Relaxed structures: Na2GaAlO4

In Na2GaAlO4, every Na atom was replaced by Li or K. Each began in the structure of Na2GaAlO4, and the atoms and the lattice relaxed within its symmetry.

Na2GaAlO4 (I-4), relaxed in r2SCAN+D3(BJ) (VASP):
{"group": "I-4", "cell": {"a": 5.098, "c": 7.554}, "sites": [["Al", "2c", 0, 0.5, 0.25], ["Ga", "2b", 0, 0, 0.5], ["Na", "2a", 0, 0, 0], ["Na", "2d", 0, 0.5, 0.75], ["O", "8g", 0.1691, 0.2582, 0.3717]]}

Na2GaAlO4 (I-4), relaxed in mBEEF (VASP):
{"group": "I-4", "cell": {"a": 5.028, "c": 7.938}, "sites": [["Al", "2c", 0, 0.5, 0.25], ["Ga", "2b", 0, 0, 0.5], ["Na", "2a", 0, 0, 0], ["Na", "2d", 0, 0.5, 0.75], ["O", "8g", 0.1653, 0.2575, 0.3715]]}

Li2GaAlO4 (I-4), relaxed in HSE06 (our DFT code):
{"group": "I-4", "cell": {"a": 4.431, "c": 8.489}, "sites": [["Al", "2c", 0, 0.5, 0.25], ["Ga", "2b", 0, 0, 0.5], ["Li", "2a", 0, 0, 0], ["Li", "2d", 0, 0.5, 0.75], ["O", "8g", 0.2159, 0.2583, 0.3714]]}

Li2GaAlO4 (I-4), relaxed in r2SCAN+D3(BJ) (VASP):
{"group": "I-4", "cell": {"a": 4.397, "c": 8.472}, "sites": [["Al", "2c", 0, 0.5, 0.25], ["Ga", "2b", 0, 0, 0.5], ["Li", "2a", 0, 0, 0], ["Li", "2d", 0, 0.5, 0.75], ["O", "8g", 0.2206, 0.2591, 0.3711]]}

Li2GaAlO4 (I-4), relaxed in mBEEF (VASP):
{"group": "I-4", "cell": {"a": 4.426, "c": 8.469}, "sites": [["Al", "2c", 0, 0.5, 0.25], ["Ga", "2b", 0, 0, 0.5], ["Li", "2a", 0, 0, 0], ["Li", "2d", 0, 0.5, 0.75], ["O", "8g", 0.2167, 0.2584, 0.3711]]}

K2GaAlO4 (I-4), relaxed in HSE06 (our DFT code):
{"group": "I-4", "cell": {"a": 5.541, "c": 7.752}, "sites": [["Al", "2c", 0, 0.5, 0.25], ["Ga", "2b", 0, 0, 0.5], ["K", "2a", 0, 0, 0], ["K", "2d", 0, 0.5, 0.75], ["O", "8g", 0.1133, 0.2567, 0.3723]]}

K2GaAlO4 (I-4), relaxed in PBEsol (our DFT code):
{"group": "I-4", "cell": {"a": 5.539, "c": 7.646}, "sites": [["Al", "2c", 0, 0.5, 0.25], ["Ga", "2b", 0, 0, 0.5], ["K", "2a", 0, 0, 0], ["K", "2d", 0, 0.5, 0.75], ["O", "8g", 0.1202, 0.2566, 0.3724]]}

K2GaAlO4 (I-4), relaxed in r2SCAN (our DFT code):
{"group": "I-4", "cell": {"a": 5.551, "c": 7.638}, "sites": [["Al", "2c", 0, 0.5, 0.25], ["Ga", "2b", 0, 0, 0.5], ["K", "2a", 0, 0, 0], ["K", "2d", 0, 0.5, 0.75], ["O", "8g", 0.1155, 0.2569, 0.3726]]}

K2GaAlO4 (I-4), relaxed in LDA (VASP):
{"group": "I-4", "cell": {"a": 5.492, "c": 7.463}, "sites": [["Al", "2c", 0, 0.5, 0.25], ["Ga", "2b", 0, 0, 0.5], ["K", "2a", 0, 0, 0], ["K", "2d", 0, 0.5, 0.75], ["O", "8g", 0.1247, 0.2565, 0.3725]]}

K2GaAlO4 (I-4), relaxed in mBEEF (VASP):
{"group": "I-4", "cell": {"a": 5.559, "c": 7.777}, "sites": [["Al", "2c", 0, 0.5, 0.25], ["Ga", "2b", 0, 0, 0.5], ["K", "2a", 0, 0, 0], ["K", "2d", 0, 0.5, 0.75], ["O", "8g", 0.109, 0.2569, 0.3722]]}
